Monoclinic Hf2Fe7 from first principles

The starting structure is a calculated one, made by putting other elements into a structure from the Materials Project or the Crystallography Open Database and relaxing it with the learned potential PET-OMat.

Method
The geometry is from r2SCAN (VASP, 450 eV cutoff) under symmetry constraints. Single-point runs followed with N12 (VASP). Values from PBEsol (GPAW) and the machine-learned potential PET-OMat-S follow a separate relaxation.

Computing times, on virtual CPUs of a shared AMD EPYC server
Method | k-points | One run
r2SCAN (VASP) | 8×8×5 | not given
r2SCAN (GPAW) | 8×8×5 | 14 min on 8 CPUs
PBEsol (GPAW) | 8×8×5 | 5.1 min on 8 CPUs
N12 (VASP) | 8×8×5 | not given
PET-OMat-S | n/a | under 1 s on 1 CPU
PBEsol+DMFT (w2dynamics) | 8×8×6 | not given
One run is the wall time to compute the 9-atom cell from scratch, at fixed geometry with those k-points, plus any analysis of its bands, orbitals and charges, which differs between methods. DMFT's k-points and times are for primitive cells, which can have fewer atoms, and one run covers its bands and all the iterations of its loop.

r2SCAN tends to overstate a metal's moments. N12 is a nonseparable gradient functional of the Minnesota family, fitted to molecules and solids. The density of states is a broadened average over interpolated bands, and can be 20% or more from the value at the Fermi level itself. The spins were started parallel, and another order may lie lower. The k-mesh alone can make changes of about 3% in the density of states, so its trend here is hardly resolved.

Structure
The crystal is monoclinic, C2/m (No. 12), with a = 4.803 Å, b = 8.389 Å, c = 6.314 Å, β = 105.3°. Its sites are Fe 2a (0, 0, 0), 4e (1/4, 1/4, 0), 8j (0.121, 0.165, 0.347); Hf 4i (0.590, 0, 0.259).

Properties
Property | r2SCAN | PBEsol | PET-OMat-S | N12
Formation energy (eV/atom) | −0.149 | −0.218 | −0.194 | n/a
Spin moment per atom (μB) | 1.73 | 1.45 | n/a | 1.49
Volume per atom (Å³) | 13.63 | 12.98 | 13.25 | n/a
Bulk modulus (GPa) | n/a | n/a | 147 | n/a
Density of states at E_F (states/eV per atom) | 0.55 | 0.99 | n/a | 0.97

It has no band gap in r2SCAN, and the states at the Fermi level are mainly Fe d. Dynamical mean-field theory (PBEsol+DMFT in w2dynamics; U = 6.6 eV and J = 0.82 eV on Fe d) describes the paramagnet at 600 K. Such results depend on U and J. The paramagnet is a metal whose quasiparticles are damped, so its mass enhancement is rough. It has a mass enhancement of 2.9 and unscreened d moments of up to 1.5 μB.

Stability
At 0 K, PET-OMat-S finds no imaginary vibration in a supercell of 72 atoms.